Relaxed structures: RhPt5

In RhPt5, a fraction x of the Rh atoms was replaced by Ir. Every composition used one cell of 12 atoms with 2 of these sites, and the atoms and the lattice relaxed.

RhPt5 (P2/m), relaxed in r2SCAN (our DFT code):
{"group": "P2/m", "cell": {"a": 3.911, "b": 3.913, "c": 6.209, "beta": 108.34}, "sites": [["Pt", "1e", 0.5, 0.5, 0], ["Pt", "2m", 0.3349, 0, 0.67], ["Pt", "2n", 0.1648, 0.5, 0.3297], ["Rh", "1a", 0, 0, 0]]}

RhPt5 (P2/m), relaxed in PBEsol (our DFT code):
{"group": "P2/m", "cell": {"a": 3.889, "b": 3.889, "c": 6.176, "beta": 108.34}, "sites": [["Pt", "1e", 0.5, 0.5, 0], ["Pt", "2m", 0.3348, 0, 0.6697], ["Pt", "2n", 0.1649, 0.5, 0.3298], ["Rh", "1a", 0, 0, 0]]}

RhPt5 (P2/m), relaxed in r2SCAN+D3(BJ)-ATM (our DFT code):
{"group": "P2/m", "cell": {"a": 3.903, "b": 3.907, "c": 6.199, "beta": 108.32}, "sites": [["Pt", "1e", 0.5, 0.5, 0], ["Pt", "2m", 0.3349, 0, 0.67], ["Pt", "2n", 0.1649, 0.5, 0.3297], ["Rh", "1a", 0, 0, 0]]}

RhPt5 (P2/m), relaxed in r2SCAN-L (VASP):
{"group": "P2/m", "cell": {"a": 3.947, "b": 3.948, "c": 6.255, "beta": 108.36}, "sites": [["Pt", "1e", 0.5, 0.5, 0], ["Pt", "2m", 0.335, 0, 0.67], ["Pt", "2n", 0.1648, 0.5, 0.3295], ["Rh", "1a", 0, 0, 0]]}

RhPt5 (P2/m), relaxed in HISS (our DFT code):
{"group": "P2/m", "cell": {"a": 3.858, "b": 3.906, "c": 6.175, "beta": 108.14}, "sites": [["Pt", "1e", 0.5, 0.5, 0], ["Pt", "2m", 0.3351, 0, 0.6701], ["Pt", "2n", 0.1631, 0.5, 0.3262], ["Rh", "1a", 0, 0, 0]]}

RhPt5 (started in P2/m), relaxed in HSE06 (our DFT code):
{"group": "Cmmm", "cell": {"a": 3.885, "b": 11.778, "c": 3.899}, "sites": [["Pt", "2c", 0, 0.5, 0.5], ["Pt", "4i", 0, 0.3349, 0], ["Pt", "4j", 0, 0.164, 0.5], ["Rh", "2a", 0, 0, 0]]}

RhPt5 (P2/m), relaxed in LDA (SIESTA):
{"group": "P2/m", "cell": {"a": 3.866, "b": 3.865, "c": 6.142, "beta": 108.33}, "sites": [["Pt", "1e", 0.5, 0.5, 0], ["Pt", "2m", 0.3347, 0, 0.6696], ["Pt", "2n", 0.165, 0.5, 0.3298], ["Rh", "1a", 0, 0, 0]]}

IrRhPt10 (C2/m), relaxed in PBEsol (our DFT code):
{"group": "C2/m", "cell": {"a": 7.788, "b": 7.783, "c": 6.183, "beta": 108.34}, "sites": [["Ir", "2a", 0, 0, 0], ["Pt", "4e", 0.25, 0.25, 0], ["Pt", "4i", 0.1673, 0.5, 0.6674], ["Pt", "4i", 0.1675, 0, 0.6713], ["Pt", "8j", 0.0822, 0.2496, 0.3289], ["Rh", "2b", 0, 0.5, 0]]}

IrRhPt10 (C2/m), relaxed in r2SCAN+D3(BJ)-ATM (our DFT code):
{"group": "C2/m", "cell": {"a": 7.811, "b": 7.811, "c": 6.213, "beta": 108.31}, "sites": [["Ir", "2a", 0, 0, 0], ["Pt", "4e", 0.25, 0.25, 0], ["Pt", "4i", 0.1673, 0.5, 0.667], ["Pt", "4i", 0.1676, 0, 0.6719], ["Pt", "8j", 0.0821, 0.2495, 0.3285], ["Rh", "2b", 0, 0.5, 0]]}

IrRhPt10 (C2/m), relaxed in r2SCAN-L (VASP):
{"group": "C2/m", "cell": {"a": 7.899, "b": 7.9, "c": 6.265, "beta": 108.34}, "sites": [["Ir", "2a", 0, 0, 0], ["Pt", "4e", 0.25, 0.25, 0], ["Pt", "4i", 0.1673, 0.5, 0.6673], ["Pt", "4i", 0.1676, 0, 0.6717], ["Pt", "8j", 0.0822, 0.2495, 0.3287], ["Rh", "2b", 0, 0.5, 0]]}

IrRhPt10 (C2/m), relaxed in HISS (our DFT code):
{"group": "C2/m", "cell": {"a": 7.701, "b": 7.775, "c": 6.23, "beta": 108.09}, "sites": [["Ir", "2a", 0, 0, 0], ["Pt", "4e", 0.25, 0.25, 0], ["Pt", "4i", 0.1663, 0, 0.6719], ["Pt", "4i", 0.168, 0.5, 0.666], ["Pt", "8j", 0.0814, 0.2503, 0.3256], ["Rh", "2b", 0, 0.5, 0]]}

IrRhPt10 (C2/m), relaxed in HSE06 (our DFT code):
{"group": "C2/m", "cell": {"a": 7.765, "b": 7.774, "c": 6.234, "beta": 108.11}, "sites": [["Ir", "2a", 0, 0, 0], ["Pt", "4e", 0.25, 0.25, 0], ["Pt", "4i", 0.167, 0, 0.6721], ["Pt", "4i", 0.1675, 0.5, 0.6665], ["Pt", "8j", 0.0818, 0.2497, 0.3268], ["Rh", "2b", 0, 0.5, 0]]}

IrRhPt10 (C2/m), relaxed in LDA (SIESTA):
{"group": "C2/m", "cell": {"a": 7.743, "b": 7.737, "c": 6.15, "beta": 108.34}, "sites": [["Ir", "2a", 0, 0, 0], ["Pt", "4e", 0.25, 0.25, 0], ["Pt", "4i", 0.1672, 0.5, 0.6676], ["Pt", "4i", 0.1675, 0, 0.6707], ["Pt", "8j", 0.0822, 0.2497, 0.3291], ["Rh", "2b", 0, 0.5, 0]]}

IrPt5 (P2/m), relaxed in r2SCAN (our DFT code):
{"group": "P2/m", "cell": {"a": 3.916, "b": 3.914, "c": 6.227, "beta": 108.28}, "sites": [["Ir", "1a", 0, 0, 0], ["Pt", "1e", 0.5, 0.5, 0], ["Pt", "2m", 0.3346, 0, 0.6692], ["Pt", "2n", 0.1637, 0.5, 0.3275]]}

IrPt5 (P2/m), relaxed in PBEsol (our DFT code):
{"group": "P2/m", "cell": {"a": 3.899, "b": 3.894, "c": 6.19, "beta": 108.31}, "sites": [["Ir", "1a", 0, 0, 0], ["Pt", "1e", 0.5, 0.5, 0], ["Pt", "2m", 0.3345, 0, 0.669], ["Pt", "2n", 0.164, 0.5, 0.3281]]}

IrPt5 (P2/m), relaxed in LDA (SIESTA):
{"group": "P2/m", "cell": {"a": 3.876, "b": 3.87, "c": 6.161, "beta": 108.3}, "sites": [["Ir", "1a", 0, 0, 0], ["Pt", "1e", 0.5, 0.5, 0], ["Pt", "2m", 0.3344, 0, 0.6688], ["Pt", "2n", 0.1641, 0.5, 0.3283]]}
